Relaxed structures: PdGa5

In PdGa5, one Pd atom in 4 was replaced by Co, Cu or In. All runs used one cell of 24 atoms, in which the atoms and the lattice relaxed.

PdGa5 (I4/mcm), relaxed in PBEsol (GPAW):
{"group": "I4/mcm", "cell": {"a": 6.399, "c": 9.944}, "sites": [["Ga", "4c", 0, 0, 0], ["Ga", "16l", 0.1463, 0.3537, 0.3606], ["Pd", "4a", 0, 0, 0.25]]}

PdGa5 (I4/mcm), relaxed in rSCAN (VASP):
{"group": "I4/mcm", "cell": {"a": 6.429, "c": 9.937}, "sites": [["Ga", "4c", 0, 0, 0], ["Ga", "16l", 0.1453, 0.3547, 0.3603], ["Pd", "4a", 0, 0, 0.25]]}

Co substituting for Pd in PdGa5 (I4/mcm), 1 in 4, relaxed in PBEsol (GPAW):
{"group": "P422", "cell": {"a": 6.347, "c": 9.88}, "sites": [["Co", "1a", 0, 0, 0], ["Ga", "2g", 0, 0, 0.2437], ["Ga", "2h", 0.5, 0.5, 0.2481], ["Ga", "8p", 0.1413, 0.3435, 0.1063], ["Ga", "8p", 0.1454, 0.353, 0.3876], ["Pd", "1b", 0, 0, 0.5], ["Pd", "1c", 0.5, 0.5, 0], ["Pd", "1d", 0.5, 0.5, 0.5]]}

Cu substituting for Pd in PdGa5 (I4/mcm), 1 in 4, relaxed in PBEsol (GPAW):
{"group": "P422", "cell": {"a": 6.383, "c": 9.953}, "sites": [["Cu", "1a", 0, 0, 0], ["Ga", "2g", 0, 0, 0.247], ["Ga", "2h", 0.5, 0.5, 0.2505], ["Ga", "8p", 0.1457, 0.3532, 0.3892], ["Ga", "8p", 0.1463, 0.3506, 0.1104], ["Pd", "1b", 0, 0, 0.5], ["Pd", "1c", 0.5, 0.5, 0], ["Pd", "1d", 0.5, 0.5, 0.5]]}

In substituting for Pd in PdGa5 (I4/mcm), 1 in 4, relaxed in PBEsol (GPAW):
{"group": "P422", "cell": {"a": 6.466, "c": 10.216}, "sites": [["Ga", "2g", 0, 0, 0.2589], ["Ga", "2h", 0.5, 0.5, 0.2551], ["Ga", "8p", 0.1476, 0.3551, 0.3934], ["Ga", "8p", 0.1562, 0.3704, 0.1196], ["In", "1a", 0, 0, 0], ["Pd", "1b", 0, 0, 0.5], ["Pd", "1c", 0.5, 0.5, 0], ["Pd", "1d", 0.5, 0.5, 0.5]]}

In substituting for Pd in PdGa5 (I4/mcm), 1 in 4, relaxed in rSCAN (VASP):
{"group": "P422", "cell": {"a": 6.496, "c": 10.197}, "sites": [["Ga", "2g", 0, 0, 0.2583], ["Ga", "2h", 0.5, 0.5, 0.2559], ["Ga", "8p", 0.1458, 0.3559, 0.3933], ["Ga", "8p", 0.1559, 0.3731, 0.1201], ["In", "1a", 0, 0, 0], ["Pd", "1b", 0, 0, 0.5], ["Pd", "1c", 0.5, 0.5, 0], ["Pd", "1d", 0.5, 0.5, 0.5]]}
